ScGa3N3As (P3m1)

ScGa3N3As was built from InAl3N3P (P3m1; itself made from AlN by substitution) by replacing P by As, then replacing Al by Ga, then replacing In by Sc.

We optimised the atoms and lattice with plane-wave r2SCAN in our DFT code, keeping the symmetry. For comparison we relaxed it with the hybrid HSE06 (our DFT code) and PBEsol (our DFT code).

Computing times, on virtual CPUs of a shared Intel Xeon server
Method | k-points | One run
r2SCAN (our DFT code) | 13×13×3 | 94 s on 1 CPU
PBEsol (our DFT code) | 13×13×3 | 76 s on 1 CPU
M06-SX (VASP) | 7×7×2 | not given
HSE06 (our DFT code) | 12×12×3 | 3.3 min on 6 CPUs
RPA@r2SCAN (VASP) | n/a | not given
One run is the wall time to compute the 8-atom cell from scratch, at fixed geometry with those k-points, plus any analysis of its bands, orbitals and charges, which differs between methods. The RPA's time for a cell covers about twenty starts of its program, on the primitive cell and several k-meshes, which count as one run.

HSE06 tends to make a metal's bands too wide and its moments too large, so a GGA is often nearer to measurement. The density of states is a broadened average over interpolated bands, and can be 20% or more from the value at the Fermi level itself.

data_ScGa3N3As
_symmetry_space_group_name_H-M 'P3m1'
_symmetry_Int_Tables_number 156
_cell_length_a 3.47
_cell_length_b 3.47
_cell_length_c 11.222
_cell_angle_alpha 90
_cell_angle_beta 90
_cell_angle_gamma 120
loop_
_atom_site_label
_atom_site_fract_x
_atom_site_fract_y
_atom_site_fract_z
N1 0.6667 0.3333 0.4189
N2 0.3333 0.6667 0.1974
N3 0.6667 0.3333 0.9577
Ga1 0.6667 0.3333 0.2441
Ga2 0.3333 0.6667 0.4633
Ga3 0.6667 0.3333 0.7856
As1 0.3333 0.6667 0.6839
Sc1 0.3333 0.6667 0.009

At 0 K, r2SCAN finds no imaginary vibration at the zone centre. The RPA's numerical error is about 5 meV per atom in a crystal with a clear gap and 15 in one without, or at times three times that, so it doesn't resolve smaller differences. In RPA@r2SCAN (VASP), at the r2SCAN geometry, this crystal's formation energy from the elements is −0.587 eV/atom.

Property | r2SCAN | HSE06 | PBEsol
Formation energy (eV/atom) | −0.652 | −0.575 | −0.569
Volume per atom (Å³) | 14.63 | 14.62 | 14.52
Bulk modulus (GPa) | n/a | n/a | 124
Density of states at E_F (states/eV per atom) | 0.05 | 0.05 | 0.08
Shear modulus (GPa) | n/a | n/a | 49
Debye temperature from elasticity (K) | n/a | n/a | 415

It has no band gap in r2SCAN. It has none in HSE06 either. The machine-learned potential SevenNet-l3i5 disagrees on the shear modulus, giving 30 GPa.